SrMgCd2Zn2 (P-3m1)

SrMgCd2Zn2 was modelled from SrMgAg2Zn2 (P-3m1) by replacing Ag by Cd.

How was it computed?
Structure relaxed by r2SCAN in our DFT code. Relaxed separately: the hybrid HSE06 (our DFT code).

Computing times, on virtual CPUs of a shared Intel Xeon server
Method | k-points | One run
r2SCAN (our DFT code) | 9×9×5 | 93 s on 1 CPU
r2SCAN+rVV10 (our DFT code) | 9×9×5 | 60 s on 1 CPU
OFR2 (VASP) | 9×9×5 | not given
HSE03 (our DFT code) | 7×7×4 | 2.3 min on 4 CPUs
HSE06 (our DFT code) | 7×7×4 | 87 s on 4 CPUs
One run is the wall time to compute the 6-atom cell from scratch, at fixed geometry with those k-points, plus any analysis of its bands, orbitals and charges, which differs between methods.

The plasma energy is the unscreened one, from the bands' slopes on the Fermi surface, which was sampled on a fine grid of its own, and not on the k-mesh. It is not the plasmon's energy, which is shifted by transitions between bands. Among metals that have been measured, Drude fits to optical data mostly come within 10% of such values for simple and noble metals. They are up to about 40% lower for transition metals and their compounds, and lower still for strongly correlated ones. The mean over directions is a root mean square, and can be far from the value in any one direction: here the values in the basal plane and along c differ by a factor of up to 2.3. The resistivity is only the part that phonons cause in a perfect, ordered crystal, by the Boltzmann equation with harmonic phonons and no thermal expansion. In tests, half of 74 compounds measured 1.1 to 2 times r2SCAN's value, or 1.2 to 2.1 times PBEsol's, in part from their defects. A quarter measured more, carbides often several times as much, and a few about a third less than was computed. The mean over directions is the inverse of the mean conductivity, and is near a polycrystal's value. HSE06 tends to make a metal's bands too wide and its moments too large, so a GGA is often nearer to measurement.

What does the calculation predict?
Method | Formation energy (eV/atom) | Volume per atom (Å³) | Resistivity from phonons at 300 K (mean over directions), in μΩ cm | Drude plasma energy (mean over directions), in eV
r2SCAN | −0.223 | 23.28 | 14.5 | 5.62
HSE06 | −0.199 | 23.96 | n/a | n/a

It has no band gap in r2SCAN. It has none in HSE03 or HSE06 either.

What is known of its stability?
At 0 K, r2SCAN finds no imaginary vibration in a supercell of 108 atoms.

Where are the atoms?
The crystal is trigonal (P-3m1). Its primitive cell in extended XYZ format, in Å:
6
Lattice="4.6236 0 0 -2.3118 4.0042 0 0 0 7.5459" pbc="T T T"
Mg 0 0 3.773
Zn 0 2.669 5.261
Zn 2.312 1.335 2.285
Sr 0 0 0
Cd 0 2.669 2.333
Cd 2.312 1.335 5.213